Pt2LiIn (P4/mmm)

Pt2LiIn was built from Pt2CuIn (P4/mmm) by replacing Cu by Li.

Method
The geometry is from PBEsol (VASP, 520 eV cutoff) under symmetry constraints. Values from the machine-learned potential MACE-MPA-0 follow a separate relaxation.

Computing times, on virtual CPUs of a shared server
Method | k-points | One run
PBEsol (VASP) | 10×10×10 | 69 s on 1 CPU
r2SCAN (VASP) | 10×10×10 | 4.9 min on 2 CPUs
MACE-MPA-0 | n/a | under 1 s on 1 CPU
One run is the wall time to compute the 4-atom cell from scratch, at fixed geometry with those k-points, plus any analysis of its bands, orbitals and charges, which differs between methods.

The plasma energy is the unscreened one, from the bands' slopes on the Fermi surface, which was sampled on a fine grid of its own, and not on the k-mesh. It is not the plasmon's energy, which is shifted by transitions between bands. Among metals that have been measured, Drude fits to optical data mostly come within 10% of such values for simple and noble metals. They are up to about 40% lower for transition metals and their compounds, and lower still for strongly correlated ones. The mean over directions is a root mean square. Spin-orbit coupling can matter with Pt: in tests on metals with 5d elements, it lowered the plasma energy by 5% typically and 17% at most. The product ρλ of resistivity and mean free path follows from the Fermi surface alone, which was sampled on a fine grid of its own, and not on the k-mesh. It assumes one mean free path λ for all electrons, and gives neither ρ nor λ by itself. The smaller it is, the less resistivity a thin film's or wire's surfaces add. As a guide to real films it is rough: among metals that have been measured, fits to resistivity against thickness match it for some, and are larger for most, at times tenfold. The mean over directions is a harmonic one. Spin-orbit coupling can matter with Pt: in tests on W and Pt, it raised ρλ by 10 to 25%.

Structure
Tetragonal, P4/mmm (No. 123), with a = 4.030 Å, c = 3.756 Å
Li 1a (0, 0, 0)
In 1c (1/2, 1/2, 0)
Pt 2e (0, 1/2, 1/2)

Properties
Property | PBEsol | MACE-MPA-0
Formation energy (eV/atom) | −0.594 | −0.605
Volume per atom (Å³) | 15.25 | 15.98
Drude plasma energy (mean over directions), in eV | 7.10 | n/a
Resistivity times mean free path, ρλ (mean over directions), in 10⁻¹⁶ Ω m² | 10.3 | n/a

It has no band gap in PBEsol, and the states at the Fermi level are mainly Pt d and Pt p.

Stability
At 0 K, PBEsol finds no imaginary vibration at the zone centre.